Relaxed structures: Cd2SnO4

In Cd2SnO4, one Cd atom in 8 was replaced by Y or Rh. All runs used one cell of 28 atoms, in which the atoms and the lattice relaxed.

Y substituting for Cd in Cd2SnO4 (Pbam), 1 in 8, relaxed in r2SCAN:
28
Lattice="0 0 6.4529 5.6183 0.0018 3.2264 0.0032 9.9823 0" pbc="T T T"
O 2.013 3.07 1.597
O 0.807 8.108 1.586
O 1.255 0.448 3.226
Cd 3.075 1.721 3.226
Cd 0.338 3.255 3.226
O 4.135 4.479 3.226
O 1.524 5.375 3.226
Cd 5.317 6.783 3.226
Cd 2.493 8.213 3.226
O 4.294 9.6 3.226
Sn 5.604 0.01 4.838
O 4.845 1.959 4.818
Sn 2.832 4.978 4.836
O 3.61 6.869 4.839
O 2.013 3.07 4.856
O 0.807 8.108 4.867
O 1.203 0.652 6.453
Cd 3.207 1.738 6.453
Y 0.361 3.138 6.453
O 4.108 4.542 6.453
O 1.458 5.291 6.453
Cd 5.323 6.759 6.453
Cd 2.518 8.202 6.453
O 4.284 9.613 6.453
Sn 5.604 0.01 8.068
O 4.845 1.959 8.088
Sn 2.832 4.978 8.07
O 3.61 6.869 8.067

Y substituting for Cd in Cd2SnO4 (Pbam), 1 in 8, relaxed in PBEsol:
28
Lattice="0 0 6.4521 5.5964 0.0013 3.226 0.0022 9.9733 0" pbc="T T T"
O 2.006 3.055 1.596
O 0.805 8.089 1.58
O 1.265 0.428 3.226
Cd 3.062 1.725 3.226
Cd 0.338 3.255 3.226
O 4.134 4.478 3.226
O 1.502 5.358 3.226
Cd 5.298 6.764 3.226
Cd 2.481 8.208 3.226
O 4.255 9.608 3.226
Sn 5.58 0.009 4.836
O 4.826 1.969 4.821
Sn 2.822 4.973 4.835
O 3.598 6.875 4.835
O 2.006 3.055 4.856
O 0.805 8.089 4.872
O 1.197 0.668 6.452
Cd 3.197 1.736 6.452
Y 0.363 3.126 6.452
O 4.111 4.557 6.452
O 1.44 5.27 6.452
Cd 5.302 6.751 6.452
Cd 2.508 8.19 6.452
O 4.247 9.611 6.452
Sn 5.58 0.009 8.068
O 4.826 1.969 8.083
Sn 2.822 4.973 8.069
O 3.598 6.875 8.07

Y substituting for Cd in Cd2SnO4 (Pbam), 1 in 8, relaxed in r2SCAN+D3(BJ)-ATM:
28
Lattice="0 0 6.4407 5.6107 0.0031 3.2203 0.0055 9.9413 0" pbc="T T T"
O 2.015 3.054 1.595
O 0.805 8.067 1.583
O 1.255 0.444 3.22
Cd 3.075 1.713 3.22
Cd 0.342 3.242 3.22
O 4.134 4.466 3.22
O 1.522 5.354 3.22
Cd 5.306 6.753 3.22
Cd 2.487 8.181 3.22
O 4.289 9.561 3.22
Sn 5.596 0.009 4.829
O 4.842 1.956 4.81
O 2.015 3.054 4.846
Sn 2.829 4.96 4.827
O 3.604 6.849 4.83
O 0.805 8.067 4.857
O 1.205 0.645 6.441
Cd 3.205 1.732 6.441
Y 0.365 3.126 6.441
O 4.106 4.526 6.441
O 1.457 5.271 6.441
Cd 5.313 6.732 6.441
Cd 2.51 8.175 6.441
O 4.28 9.573 6.441
Sn 5.596 0.009 8.053
O 4.842 1.956 8.072
Sn 2.829 4.96 8.054
O 3.604 6.849 8.051

Rh substituting for Cd in Cd2SnO4 (Pbam), 1 in 8, spin-polarized, relaxed in r2SCAN:
28
Lattice="0 0 6.398 5.581 -0.0002 3.199 -0.0004 9.9014 0" pbc="T T T"
Sn -0.001 0.009 1.6
O 2.015 3.05 1.596
Sn 2.795 4.944 1.602
O 0.759 8.004 1.594
O 1.307 0.412 3.199
Cd 3.138 1.773 3.199
Cd 0.323 3.23 3.199
O 4.106 4.505 3.199
O 1.491 5.361 3.199
Cd 5.251 6.672 3.199
Cd 2.458 8.157 3.199
O 4.273 9.508 3.199
Sn -0.001 0.009 4.798
O 4.814 1.917 4.796
O 2.015 3.05 4.802
Sn 2.795 4.944 4.796
O 3.548 6.849 4.799
O 0.759 8.004 4.804
O 1.301 0.423 6.398
Cd 3.127 1.755 6.398
Rh 0.391 3.156 6.398
O 4.09 4.552 6.398
O 1.46 5.297 6.398
Cd 5.248 6.703 6.398
Cd 2.454 8.159 6.398
O 4.27 9.505 6.398
O 4.814 1.917 8
O 3.548 6.849 7.997

Rh substituting for Cd in Cd2SnO4 (Pbam), 1 in 8, spin-polarized, relaxed in PBEsol:
28
Lattice="0 0 6.3951 5.564 -0.0022 3.1976 -0.004 9.8898 0" pbc="T T T"
Sn 0.004 0.016 1.596
O 1.979 3.028 1.567
Sn 2.783 4.934 1.602
O 0.746 7.984 1.591
O 1.313 0.406 3.198
Cd 3.117 1.78 3.198
Cd 0.316 3.25 3.198
O 4.101 4.463 3.198
O 1.466 5.331 3.198
Cd 5.238 6.636 3.198
Cd 2.45 8.154 3.198
O 4.235 9.535 3.198
Sn 0.004 0.016 4.799
O 4.83 1.964 4.759
O 1.979 3.028 4.828
Sn 2.783 4.934 4.793
O 3.531 6.851 4.794
O 0.746 7.984 4.804
O 1.319 0.414 6.395
Cd 3.139 1.757 6.395
Rh 0.427 3.066 6.395
O 4.084 4.558 6.395
O 1.421 5.234 6.395
Cd 5.23 6.692 6.395
Cd 2.446 8.156 6.395
O 4.231 9.552 6.395
O 4.83 1.964 8.031
O 3.531 6.851 7.996

Rh substituting for Cd in Cd2SnO4 (Pbam), 1 in 8, spin-polarized, relaxed in r2SCAN+D3(BJ)-ATM:
28
Lattice="0 0 6.3858 5.5726 0.0003 3.1929 0.0004 9.8636 0" pbc="T T T"
O 2.013 3.034 1.593
Sn 2.791 4.925 1.599
O 0.758 7.969 1.591
O 1.306 0.411 3.193
Cd 3.135 1.766 3.193
Cd 0.325 3.218 3.193
O 4.101 4.486 3.193
O 1.489 5.343 3.193
Cd 5.242 6.647 3.193
Cd 2.452 8.127 3.193
O 4.266 9.472 3.193
Sn 5.572 0.01 4.79
O 4.808 1.915 4.787
O 2.013 3.034 4.793
Sn 2.791 4.925 4.787
O 3.543 6.827 4.79
O 0.758 7.969 4.795
O 1.3 0.423 6.386
Cd 3.125 1.748 6.386
Rh 0.392 3.143 6.386
O 4.085 4.534 6.386
O 1.457 5.278 6.386
Cd 5.238 6.678 6.386
Cd 2.449 8.129 6.386
O 4.264 9.469 6.386
Sn 5.572 0.01 7.982
O 4.808 1.915 7.985
O 3.543 6.827 7.982
